Relaxed structures: ScPdSn

In ScPdSn, one Pd atom in 12 (10-fold site) was replaced by Ni or Cd. All runs used one cell of 36 atoms, in which the atoms and the lattice relaxed.

ScPdSn (P-62c), relaxed in vdW-DF3-opt2 (Quantum ESPRESSO) (doubtful: the k-mesh, or the interpolation on it, may be too coarse):
{"group": "P-62c", "cell": {"a": 7.479, "c": 7.162}, "sites": [["Pd", "2b", 0, 0, 0.25], ["Pd", "4f", "1/3", "2/3", 0.0325], ["Sc", "6h", 0.0155, 0.6145, 0.75], ["Sn", "6g", 0, 0.2756, 0]]}

ScPdSn (P-62c), relaxed in r2SCAN+rVV10 (our DFT code) (doubtful: the k-mesh, or the interpolation on it, may be too coarse):
{"group": "P-62c", "cell": {"a": 7.445, "c": 7.202}, "sites": [["Pd", "2b", 0, 0, 0.25], ["Pd", "4f", "1/3", "2/3", 0.5332], ["Sc", "6h", 0.0156, 0.4021, 0.25], ["Sn", "6g", 0, 0.7258, 0]]}

ScPdSn (P-62c), relaxed in HSE06 (our DFT code) (doubtful: the k-mesh, or the interpolation on it, may be too coarse):
{"group": "P-62c", "cell": {"a": 7.498, "c": 7.153}, "sites": [["Pd", "2b", 0, 0, 0.25], ["Pd", "4f", "1/3", "2/3", 0.0342], ["Sc", "6h", 0.0146, 0.6145, 0.75], ["Sn", "6g", 0, 0.2753, 0]]}

Ni substituting for Pd (10-fold site) in ScPdSn (P-62c), 1 in 12, relaxed in r2SCAN (our DFT code) (doubtful: the k-mesh, or the interpolation on it, may be too coarse):
36
Lattice="7.4574 0 0 -3.7287 6.4583 0 0 0 14.4196" pbc="T T T"
Sn 2.015 -0.001 0.054
Sn -1.007 1.745 0.054
Sn 2.721 4.713 0.054
Pd 0 4.306 0.241
Sc 4.528 0.104 1.811
Sc 1.555 2.485 1.811
Sc 5.103 3.869 1.811
Pd 0 0 1.965
Pd 0 4.306 3.379
Sn 2.161 0.072 3.615
Sn 6.315 1.836 3.615
Sn 2.71 4.551 3.615
Ni 3.729 2.153 3.891
Pd 0 0 5.25
Sc 1.399 2.565 5.386
Sc -2.207 3.964 5.386
Sc 0.808 6.388 5.386
Pd 3.729 2.153 6.919
Sn -1.004 1.747 7.159
Sn 2.717 4.715 7.159
Sn -1.713 6.454 7.159
Pd 0 4.306 7.439
Pd 0 0 9.006
Sc 4.514 0.1 8.993
Sc 1.559 2.499 8.993
Sc 5.113 3.859 8.993
Pd 0 4.306 10.594
Sn 2.046 0.001 10.815
Sn 6.434 1.771 10.815
Sn 2.706 4.686 10.815
Pd 3.729 2.153 11.047
Pd 0 0 12.629
Sc 1.389 2.594 12.629
Sc -2.177 3.959 12.629
Sc 0.788 6.364 12.629
Pd 3.729 2.153 14.175

Ni substituting for Pd (10-fold site) in ScPdSn (P-62c), 1 in 12, relaxed in PBEsol (our DFT code) (doubtful: the k-mesh, or the interpolation on it, may be too coarse):
36
Lattice="7.4174 0 0 -3.7087 6.4237 0 0 0 14.2208" pbc="T T T"
Sn 2.012 0 0.046
Sn -1.006 1.742 0.046
Sn 2.703 4.682 0.046
Pd 0 4.282 0.246
Sc 4.501 0.109 1.787
Sc 1.552 2.471 1.787
Sc 5.073 3.844 1.787
Pd 0 0 1.917
Pd 0 4.282 3.329
Sn 2.14 0.067 3.564
Sn 6.289 1.82 3.564
Sn 2.697 4.537 3.564
Ni 3.709 2.141 3.847
Pd 0 0 5.198
Sc 1.392 2.554 5.311
Sc -2.193 3.941 5.311
Sc 0.801 6.352 5.311
Pd 3.709 2.141 6.822
Sn -1.002 1.745 7.067
Sn 2.699 4.683 7.067
Sn -1.696 6.419 7.067
Pd 0 4.282 7.34
Pd 0 0 8.885
Sc 4.489 0.105 8.871
Sc 1.555 2.484 8.871
Sc 5.082 3.835 8.871
Pd 0 4.282 10.436
Sn 2.04 0.001 10.666
Sn -1.021 1.767 10.666
Sn 2.689 4.656 10.666
Pd 3.709 2.141 10.903
Pd 0 0 12.45
Sc 1.376 2.583 12.453
Sc -2.16 3.94 12.453
Sc 0.783 6.324 12.453
Pd 3.709 2.141 13.974

Ni substituting for Pd (10-fold site) in ScPdSn (P-62c), 1 in 12, relaxed in vdW-DF3-opt2 (Quantum ESPRESSO) (doubtful: the k-mesh, or the interpolation on it, may be too coarse):
36
Lattice="7.4608 0 0 -3.7304 6.4613 0 0 0 14.2912" pbc="T T T"
Sn 2.027 0 0.046
Sn -1.014 1.756 0.046
Sn 2.717 4.706 0.046
Pd 0 4.308 0.232
Sc 4.532 0.105 1.794
Sc 1.555 2.484 1.794
Sc 5.104 3.872 1.794
Pd 0 0 1.926
Pd 0 4.308 3.358
Sn 2.158 0.073 3.582
Sn 6.318 1.833 3.582
Sn 2.714 4.556 3.582
Ni 3.73 2.154 3.863
Pd 0 0 5.225
Sc 1.398 2.564 5.338
Sc -2.209 3.969 5.338
Sc 0.811 6.39 5.338
Pd 3.73 2.154 6.866
Sn -1.011 1.758 7.103
Sn 2.713 4.707 7.103
Sn -1.702 6.458 7.103
Pd 0 4.308 7.366
Pd 0 0 8.93
Sc 4.521 0.103 8.916
Sc 1.56 2.495 8.916
Sc 5.111 3.863 8.916
Pd 0 4.308 10.501
Sn 2.057 0 10.718
Sn -1.029 1.781 10.718
Sn 2.702 4.68 10.718
Pd 3.73 2.154 10.945
Pd 0 0 12.51
Sc 1.384 2.592 12.514
Sc -2.178 3.966 12.514
Sc 0.793 6.364 12.514
Pd 3.73 2.154 14.052

Ni substituting for Pd (10-fold site) in ScPdSn (P-62c), 1 in 12, relaxed in r2SCAN+rVV10 (our DFT code) (doubtful: the k-mesh, or the interpolation on it, may be too coarse):
36
Lattice="7.4356 0 0 -3.7178 6.4394 0 0 0 14.3324" pbc="T T T"
Sn -1.005 1.742 0.053
Sn 2.712 4.699 0.053
Sn -1.707 6.439 0.053
Pd 0 4.293 0.24
Sc 4.514 0.107 1.801
Sc 1.554 2.477 1.801
Sc 5.086 3.855 1.801
Pd 0 0 1.951
Pd 0 4.293 3.36
Sn 2.153 0.071 3.594
Sn 6.298 1.829 3.594
Sn 2.703 4.54 3.594
Ni 3.718 2.146 3.865
Pd 0 0 5.222
Sc 1.392 2.559 5.354
Sc -2.197 3.954 5.354
Sc 0.805 6.365 5.354
Pd 3.718 2.146 6.877
Sn -1.003 1.743 7.116
Sn 2.709 4.699 7.116
Sn -1.707 6.436 7.116
Pd 0 4.293 7.393
Sc 4.5 0.103 8.939
Sc 1.557 2.491 8.939
Sc 5.096 3.846 8.939
Pd 0 0 8.951
Pd 0 4.293 10.529
Sn 2.041 0.001 10.749
Sn 6.414 1.767 10.749
Sn 2.698 4.672 10.749
Pd 3.718 2.146 10.981
Pd 0 0 12.552
Sc 1.383 2.588 12.553
Sc -2.168 3.948 12.553
Sc 0.785 6.343 12.553
Pd 3.718 2.146 14.089

Ni substituting for Pd (10-fold site) in ScPdSn (P-62c), 1 in 12, relaxed in HSE06 (our DFT code) (doubtful: the k-mesh, or the interpolation on it, may be too coarse):
36
Lattice="7.4671 0 0 -3.7336 6.4667 0 0 0 14.3311" pbc="T T T"
Sn -1.007 1.747 0.061
Sn 2.724 4.721 0.061
Sn -1.717 6.465 0.061
Pd 0 4.311 0.235
Sc 4.537 0.1 1.801
Sc 1.552 2.487 1.801
Sc 5.112 3.879 1.801
Pd 0 0 1.965
Pd 0 4.311 3.364
Sn 2.164 0.067 3.592
Sn 6.327 1.84 3.592
Sn 2.71 4.559 3.592
Ni 3.734 2.156 3.862
Pd 0 0 5.203
Sc 1.405 2.563 5.352
Sc -2.217 3.968 5.352
Sc 0.811 6.402 5.352
Pd 3.734 2.156 6.884
Sn -1.005 1.746 7.108
Sn 2.724 4.724 7.108
Sn -1.719 6.464 7.108
Pd 0 4.311 7.388
Pd 0 0 8.946
Sc 4.523 0.094 8.939
Sc 1.553 2.502 8.939
Sc 5.124 3.87 8.939
Pd 0 4.311 10.544
Sn 2.043 0.001 10.75
Sn 6.444 1.769 10.75
Sn 2.713 4.697 10.75
Pd 3.734 2.156 10.967
Pd 0 0 12.56
Sc 1.395 2.591 12.551
Sc -2.187 3.964 12.551
Sc 0.793 6.379 12.551
Pd 3.734 2.156 14.088

Cd substituting for Pd (10-fold site) in ScPdSn (P-62c), 1 in 12, relaxed in r2SCAN (our DFT code) (doubtful: the k-mesh, or the interpolation on it, may be too coarse):
36
Lattice="7.4626 0 0 -3.7313 6.4628 0 0 0 14.6953" pbc="T T T"
Pd 0 4.309 0.246
Pd 0 0 1.773
Sc 4.529 0.057 1.756
Sc 1.516 2.512 1.756
Sc 5.148 3.894 1.756
Pd 0 4.309 3.402
Sn -0.943 1.751 3.645
Sn 2.687 4.771 3.645
Sn -1.744 6.404 3.645
Cd 3.731 2.154 4.014
Pd 0 0 5.54
Sc 1.286 2.655 5.612
Sc -2.075 4.022 5.612
Sc 0.789 6.249 5.612
Pd 3.731 2.154 7.026
Sn 2.032 0.032 7.391
Sn 6.419 1.744 7.391
Sn 2.743 4.687 7.391
Pd 0 4.309 7.649
Pd 0 0 9.223
Sc 4.516 0.106 9.213
Sc 1.566 2.499 9.213
Sc 5.113 3.858 9.213
Pd 0 4.309 10.758
Sn -1.023 1.78 11.021
Sn 2.701 4.687 11.021
Sn -1.678 6.458 11.021
Pd 3.731 2.154 11.289
Pd 0 0 12.822
Sc 1.383 2.601 12.834
Sc -2.17 3.964 12.834
Sc 0.787 6.36 12.834
Pd 3.731 2.154 14.467
Sn 2.041 0.008 14.645
Sn 6.436 1.764 14.645
Sn 2.717 4.692 14.645

Cd substituting for Pd (10-fold site) in ScPdSn (P-62c), 1 in 12, relaxed in PBEsol (our DFT code) (doubtful: the k-mesh, or the interpolation on it, may be too coarse):
36
Lattice="7.4234 0 0 -3.7117 6.4288 0 0 0 14.48" pbc="T T T"
Pd 0 4.286 0.259
Pd 0 0 1.742
Sc 4.505 0.067 1.734
Sc 1.517 2.494 1.734
Sc 5.113 3.868 1.734
Pd 0 4.286 3.338
Sn -0.942 1.744 3.591
Sn 2.672 4.741 3.591
Sn -1.73 6.372 3.591
Cd 3.712 2.143 3.963
Pd 0 0 5.462
Sc 1.277 2.648 5.524
Sc -2.057 3.999 5.524
Sc 0.78 6.211 5.524
Pd 3.712 2.143 6.921
Sn 2.028 0.031 7.281
Sn 6.382 1.741 7.281
Sn 2.725 4.657 7.281
Pd 0 4.286 7.547
Pd 0 0 9.086
Sc 4.491 0.114 9.077
Sc 1.565 2.483 9.077
Sc 5.079 3.832 9.077
Pd 0 4.286 10.591
Sn -1.02 1.774 10.86
Sn 2.685 4.659 10.86
Sn -1.665 6.425 10.86
Pd 3.712 2.143 11.138
Pd 0 0 12.636
Sc 1.369 2.592 12.647
Sc -2.151 3.947 12.647
Sc 0.782 6.319 12.647
Pd 3.712 2.143 14.244
Sn 2.038 0.006 14.43
Sn 6.399 1.762 14.43
Sn 2.698 4.661 14.43

Cd substituting for Pd (10-fold site) in ScPdSn (P-62c), 1 in 12, relaxed in vdW-DF3-opt2 (Quantum ESPRESSO) (doubtful: the k-mesh, or the interpolation on it, may be too coarse):
36
Lattice="7.467 0 0 -3.7335 6.4666 0 0 0 14.5508" pbc="T T T"
Pd 0 4.311 0.249
Pd 0 0 1.75
Sc 4.536 0.063 1.742
Sc 1.52 2.506 1.742
Sc 5.144 3.897 1.742
Pd 0 4.311 3.364
Sn -0.952 1.758 3.608
Sn 2.687 4.763 3.608
Sn -1.735 6.412 3.608
Cd 3.733 2.156 3.98
Pd 0 0 5.488
Sc 1.28 2.658 5.552
Sc -2.072 4.029 5.552
Sc 0.791 6.246 5.552
Pd 3.733 2.156 6.962
Sn 2.045 0.032 7.317
Sn 6.417 1.754 7.317
Sn 2.739 4.68 7.317
Pd 0 4.311 7.579
Pd 0 0 9.131
Sc 4.522 0.114 9.122
Sc 1.571 2.494 9.122
Sc 5.108 3.859 9.122
Pd 0 4.311 10.653
Sn -1.027 1.789 10.913
Sn 2.698 4.682 10.913
Sn -1.671 6.462 10.913
Pd 3.733 2.156 11.181
Pd 0 0 12.697
Sc 1.377 2.603 12.708
Sc -2.168 3.973 12.708
Sc 0.791 6.358 12.708
Pd 3.733 2.156 14.324
Sn 2.054 0.007 14.5
Sn 6.434 1.775 14.5
Sn 2.712 4.685 14.5

Cd substituting for Pd (10-fold site) in ScPdSn (P-62c), 1 in 12, relaxed in r2SCAN+rVV10 (our DFT code) (doubtful: the k-mesh, or the interpolation on it, may be too coarse):
36
Lattice="7.4394 0 0 -3.7197 6.4427 0 0 0 14.6084" pbc="T T T"
Pd 0 4.295 0.247
Sc 4.514 0.061 1.747
Sc 1.516 2.503 1.747
Sc 5.129 3.879 1.747
Pd 0 0 1.762
Pd 0 4.295 3.381
Sn -0.943 1.746 3.624
Sn 2.679 4.753 3.624
Sn -1.737 6.387 3.624
Cd 3.72 2.148 3.99
Pd 0 0 5.507
Sc 1.282 2.649 5.575
Sc -2.067 4.008 5.575
Sc 0.785 6.229 5.575
Pd 3.72 2.148 6.987
Sn 2.027 0.031 7.346
Sn 6.399 1.74 7.346
Sn 2.733 4.672 7.346
Pd 0 4.295 7.607
Pd 0 0 9.168
Sc 4.501 0.111 9.158
Sc 1.565 2.49 9.158
Sc 5.093 3.842 9.158
Pd 0 4.295 10.693
Sn -1.02 1.775 10.956
Sn 2.692 4.672 10.956
Sn -1.672 6.438 10.956
Pd 3.72 2.148 11.226
Pd 0 0 12.746
Sc 1.376 2.596 12.758
Sc -2.159 3.953 12.758
Sc 0.783 6.336 12.758
Pd 3.72 2.148 14.38
Sn 2.036 0.007 14.558
Sn 6.415 1.759 14.558
Sn 2.708 4.676 14.558

Cd substituting for Pd (10-fold site) in ScPdSn (P-62c), 1 in 12, relaxed in HSE06 (our DFT code) (doubtful: the k-mesh, or the interpolation on it, may be too coarse):
36
Lattice="7.4634 0 0 -3.7317 6.4635 0 0 0 14.6428" pbc="T T T"
Pd 0 4.309 0.239
Sc 4.53 0.049 1.747
Sc 1.509 2.516 1.747
Sc 5.156 3.899 1.747
Pd 0 0 1.762
Pd 0 4.309 3.396
Sn -0.941 1.742 3.633
Sn 2.693 4.778 3.633
Sn -1.752 6.407 3.633
Cd 3.732 2.155 3.992
Pd 0 0 5.525
Sc 1.288 2.654 5.594
Sc -2.077 4.021 5.594
Sc 0.789 6.252 5.594
Pd 3.732 2.155 7.005
Sn 2.027 0.031 7.368
Sn 6.423 1.739 7.368
Sn 2.745 4.693 7.368
Pd 0 4.309 7.621
Pd 0 0 9.194
Sc 4.518 0.102 9.182
Sc 1.561 2.5 9.182
Sc 5.117 3.861 9.182
Pd 0 4.309 10.722
Sn -1.021 1.777 10.982
Sn 2.703 4.691 10.982
Sn -1.682 6.459 10.982
Pd 3.732 2.155 11.246
Pd 0 0 12.773
Sc 1.386 2.599 12.787
Sc -2.174 3.964 12.787
Sc 0.788 6.364 12.787
Pd 3.732 2.155 14.419
Sn 2.036 0.01 14.588
Sn 6.437 1.758 14.588
Sn 2.722 4.695 14.588
